Relaxed structures: SnSiO4

A uniaxial stress strained SnSiO4 along [010]. Positive strain is tensile. Indices refer to the conventional cell of the ordered crystal (P2). The atoms and the rest of the lattice relaxed, so that the only stress is the imposed one.

SnSiO4 (P2), -1.5% uniaxial strain along [010], relaxed in PBEsol (Quantum ESPRESSO):
{"group": "P2", "cell": {"a": 5.771, "b": 5.17, "c": 8.404, "beta": 98.04}, "sites": [["O", "2e", 0.0228, 0.3795, 0.289], ["O", "2e", 0.1249, 0.9446, 0.1669], ["O", "2e", 0.2142, 0.7934, 0.5037], ["O", "2e", 0.2824, 0.3901, 0.042], ["O", "2e", 0.3885, 0.7453, 0.8456], ["O", "2e", 0.4724, 0.2331, 0.3191], ["Si", "1c", 0.5, 0.5726, 0], ["Si", "2e", 0.222, 0.2388, 0.2], ["Sn", "1d", 0.5, 0.9989, 0.5], ["Sn", "2e", 0.0767, 0.7394, 0.7115]]}

SnSiO4 (P2), -3% uniaxial strain along [010], relaxed in PBEsol (Quantum ESPRESSO):
{"group": "P2", "cell": {"a": 5.794, "b": 5.091, "c": 8.423, "beta": 98.14}, "sites": [["O", "2e", 0.02, 0.374, 0.2869], ["O", "2e", 0.1305, 0.9374, 0.1666], ["O", "2e", 0.2135, 0.7927, 0.5039], ["O", "2e", 0.2835, 0.3908, 0.0418], ["O", "2e", 0.3876, 0.7516, 0.8461], ["O", "2e", 0.4713, 0.2382, 0.3203], ["Si", "1c", 0.5, 0.5764, 0], ["Si", "2e", 0.2234, 0.2378, 0.1995], ["Sn", "1d", 0.5, 0.9983, 0.5], ["Sn", "2e", 0.0773, 0.7402, 0.7116]]}

SnSiO4 (P2), -4.5% uniaxial strain along [010], relaxed in PBEsol (Quantum ESPRESSO):
{"group": "P2", "cell": {"a": 5.815, "b": 5.013, "c": 8.449, "beta": 98.26}, "sites": [["O", "2e", 0.0174, 0.3687, 0.2847], ["O", "2e", 0.136, 0.9301, 0.1668], ["O", "2e", 0.213, 0.7922, 0.5044], ["O", "2e", 0.2847, 0.3907, 0.0417], ["O", "2e", 0.3867, 0.7578, 0.8468], ["O", "2e", 0.4699, 0.2436, 0.3216], ["Si", "1c", 0.5, 0.5796, 0], ["Si", "2e", 0.2247, 0.2367, 0.199], ["Sn", "1d", 0.5, 0.9981, 0.5], ["Sn", "2e", 0.0782, 0.7414, 0.7117]]}

SnSiO4 (P2), -4.5% uniaxial strain along [010], other dimensions held, relaxed in PBEsol (Quantum ESPRESSO):
{"group": "P2", "cell": {"a": 5.747, "b": 5.013, "c": 8.39, "beta": 98.06}, "sites": [["O", "2e", 0.0156, 0.364, 0.2866], ["O", "2e", 0.1378, 0.9286, 0.1647], ["O", "2e", 0.2142, 0.7894, 0.5023], ["O", "2e", 0.2812, 0.3934, 0.0395], ["O", "2e", 0.3879, 0.7609, 0.8454], ["O", "2e", 0.4734, 0.2463, 0.3196], ["Si", "1c", 0.5, 0.5832, 0], ["Si", "2e", 0.2245, 0.2356, 0.1977], ["Sn", "1d", 0.5, 0.0031, 0.5], ["Sn", "2e", 0.0761, 0.7386, 0.7109]]}
